Relaxed structures: LiTaO3

In LiTaO3, one Ta atom in 8 was replaced by Zr, Nb or W. All runs used one cell of 40 atoms, in which the atoms and the lattice relaxed.

Zr substituting for Ta in LiTaO3 (R3c), 1 in 8, relaxed in PBEsol (VASP):
{"group": "R3", "cell": {"a": 10.318, "c": 13.867}, "sites": [["Li", "3a", 0, 0, 0.2831], ["Li", "3a", 0, 0, 0.784], ["Li", "9b", 0.1667, 0.8322, 0.1147], ["Li", "9b", 0.1667, 0.3338, 0.6154], ["O", "9b", 0.0027, 0.8146, 0.7368], ["O", "9b", 0.0044, 0.6902, 0.2384], ["O", "9b", 0.0055, 0.1906, 0.2364], ["O", "9b", 0.0064, 0.3158, 0.7346], ["O", "9b", 0.0154, 0.1638, 0.8976], ["O", "9b", 0.0211, 0.8593, 0.4034], ["O", "9b", 0.1721, 0.0255, 0.5692], ["O", "9b", 0.176, 0.69, 0.7372], ["Ta", "3a", 0, 0, 0.4988], ["Ta", "9b", 0.1667, 0.3342, 0.3325], ["Ta", "9b", 0.1669, 0.8303, 0.8316], ["Zr", "3a", 0, 0, 0.9968]]}
